Relaxed structures: Ag2ZnSnS4

In Ag2ZnSnS4, one Sn atom in 4 was replaced by Cr, Mn or Ta. All runs used one cell of 32 atoms, in which the atoms and the lattice relaxed.

Ag2ZnSnS4 (I-42m), relaxed in SOGGA (VASP):
{"group": "I-42m", "cell": {"a": 5.45, "c": 11.83}, "sites": [["Ag", "4d", 0, 0.5, 0.25], ["S", "8i", 0.2427, 0.2427, 0.1179], ["Sn", "2b", 0, 0, 0.5], ["Zn", "2a", 0, 0, 0]]}

Cr substituting for Sn in Ag2ZnSnS4 (I-42m), 1 in 4, spin-polarized, relaxed in r2SCAN (VASP):
{"group": "I-4m2", "cell": {"a": 7.709, "c": 24.098}, "sites": [["Ag", "16j", 0.2336, 0.2503, 0.3725], ["Cr", "2c", 0, 0.5, 0.25], ["S", "8i", 0, 0.2468, 0.8093], ["S", "8i", 0, 0.2536, 0.5591], ["S", "8i", 0, 0.2577, 0.0576], ["S", "8i", 0, 0.2585, 0.3006], ["Sn", "2a", 0, 0, 0], ["Sn", "2b", 0, 0, 0.5], ["Sn", "2d", 0, 0.5, 0.75], ["Zn", "4e", 0, 0, 0.2477], ["Zn", "4f", 0, 0.5, 0.5014]]}

Cr substituting for Sn in Ag2ZnSnS4 (I-42m), 1 in 4, spin-polarized, relaxed in PBEsol (VASP):
{"group": "I-4m2", "cell": {"a": 7.687, "c": 23.52}, "sites": [["Ag", "16j", 0.2351, 0.2515, 0.3723], ["Cr", "2c", 0, 0.5, 0.25], ["S", "8i", 0, 0.2442, 0.8106], ["S", "8i", 0, 0.2544, 0.5611], ["S", "8i", 0, 0.2604, 0.0588], ["S", "8i", 0, 0.2609, 0.3012], ["Sn", "2a", 0, 0, 0], ["Sn", "2b", 0, 0, 0.5], ["Sn", "2d", 0, 0.5, 0.75], ["Zn", "4e", 0, 0, 0.2485], ["Zn", "4f", 0, 0.5, 0.5022]]}

Cr substituting for Sn in Ag2ZnSnS4 (I-42m), 1 in 4, spin-polarized, relaxed in SOGGA (VASP):
{"group": "I-4m2", "cell": {"a": 7.649, "c": 23.434}, "sites": [["Ag", "16j", 0.234, 0.2512, 0.3722], ["Cr", "2c", 0, 0.5, 0.25], ["S", "8i", 0, 0.2444, 0.8109], ["S", "8i", 0, 0.2547, 0.5612], ["S", "8i", 0, 0.2601, 0.3011], ["S", "8i", 0, 0.2605, 0.059], ["Sn", "2a", 0, 0, 0], ["Sn", "2b", 0, 0, 0.5], ["Sn", "2d", 0, 0.5, 0.75], ["Zn", "4e", 0, 0, 0.2482], ["Zn", "4f", 0, 0.5, 0.502]]}

Mn substituting for Sn in Ag2ZnSnS4 (I-42m), 1 in 4, spin-polarized, relaxed in r2SCAN (VASP):
{"group": "I-4m2", "cell": {"a": 7.756, "c": 23.856}, "sites": [["Ag", "16j", 0.2303, 0.2488, 0.3716], ["Mn", "2c", 0, 0.5, 0.25], ["S", "8i", 0, 0.248, 0.8105], ["S", "8i", 0, 0.2491, 0.3], ["S", "8i", 0, 0.2543, 0.5588], ["S", "8i", 0, 0.2567, 0.0585], ["Sn", "2a", 0, 0, 0], ["Sn", "2b", 0, 0, 0.5], ["Sn", "2d", 0, 0.5, 0.75], ["Zn", "4e", 0, 0, 0.2472], ["Zn", "4f", 0, 0.5, 0.5005]]}

Mn substituting for Sn in Ag2ZnSnS4 (I-42m), 1 in 4, spin-polarized, relaxed in PBEsol (VASP):
{"group": "I-4m2", "cell": {"a": 7.719, "c": 23.286}, "sites": [["Ag", "16j", 0.2294, 0.2509, 0.3713], ["Mn", "2c", 0, 0.5, 0.25], ["S", "8i", 0, 0.2465, 0.812], ["S", "8i", 0, 0.2536, 0.2991], ["S", "8i", 0, 0.2543, 0.5612], ["S", "8i", 0, 0.2598, 0.0595], ["Sn", "2a", 0, 0, 0], ["Sn", "2b", 0, 0, 0.5], ["Sn", "2d", 0, 0.5, 0.75], ["Zn", "4e", 0, 0, 0.2467], ["Zn", "4f", 0, 0.5, 0.5019]]}

Mn substituting for Sn in Ag2ZnSnS4 (I-42m), 1 in 4, spin-polarized, relaxed in SOGGA (VASP):
{"group": "I-4m2", "cell": {"a": 7.682, "c": 23.19}, "sites": [["Ag", "16j", 0.2275, 0.2508, 0.3713], ["Mn", "2c", 0, 0.5, 0.25], ["S", "8i", 0, 0.2472, 0.8127], ["S", "8i", 0, 0.2526, 0.2986], ["S", "8i", 0, 0.2544, 0.5613], ["S", "8i", 0, 0.26, 0.0596], ["Sn", "2a", 0, 0, 0], ["Sn", "2b", 0, 0, 0.5], ["Sn", "2d", 0, 0.5, 0.75], ["Zn", "4e", 0, 0, 0.2457], ["Zn", "4f", 0, 0.5, 0.5019]]}

Ta substituting for Sn in Ag2ZnSnS4 (I-42m), 1 in 4, spin-polarized, relaxed in r2SCAN (VASP):
{"group": "I-4m2", "cell": {"a": 7.783, "c": 24.084}, "sites": [["Ag", "16j", 0.2415, 0.2523, 0.374], ["S", "8i", 0, 0.2464, 0.8092], ["S", "8i", 0, 0.2496, 0.3028], ["S", "8i", 0, 0.2536, 0.5587], ["S", "8i", 0, 0.2586, 0.0571], ["Sn", "2a", 0, 0, 0], ["Sn", "2b", 0, 0, 0.5], ["Sn", "2d", 0, 0.5, 0.75], ["Ta", "2c", 0, 0.5, 0.25], ["Zn", "4e", 0, 0, 0.2468], ["Zn", "4f", 0, 0.5, 0.5016]]}

Ta substituting for Sn in Ag2ZnSnS4 (I-42m), 1 in 4, spin-polarized, relaxed in PBEsol (VASP):
{"group": "I-4m2", "cell": {"a": 7.776, "c": 23.461}, "sites": [["Ag", "16j", 0.2455, 0.2543, 0.3742], ["S", "8i", 0, 0.2428, 0.8099], ["S", "8i", 0, 0.2529, 0.3049], ["S", "8i", 0, 0.2551, 0.5613], ["S", "8i", 0, 0.2627, 0.058], ["Sn", "2a", 0, 0, 0], ["Sn", "2b", 0, 0, 0.5], ["Sn", "2d", 0, 0.5, 0.75], ["Ta", "2c", 0, 0.5, 0.25], ["Zn", "4e", 0, 0, 0.2485], ["Zn", "4f", 0, 0.5, 0.5031]]}

Ta substituting for Sn in Ag2ZnSnS4 (I-42m), 1 in 4, spin-polarized, relaxed in SOGGA (VASP):
{"group": "I-4m2", "cell": {"a": 7.738, "c": 23.362}, "sites": [["Ag", "16j", 0.2436, 0.2549, 0.3741], ["S", "8i", 0, 0.2432, 0.8103], ["S", "8i", 0, 0.2516, 0.3048], ["S", "8i", 0, 0.2548, 0.5616], ["S", "8i", 0, 0.2631, 0.058], ["Sn", "2a", 0, 0, 0], ["Sn", "2b", 0, 0, 0.5], ["Sn", "2d", 0, 0.5, 0.75], ["Ta", "2c", 0, 0.5, 0.25], ["Zn", "4e", 0, 0, 0.2479], ["Zn", "4f", 0, 0.5, 0.5034]]}
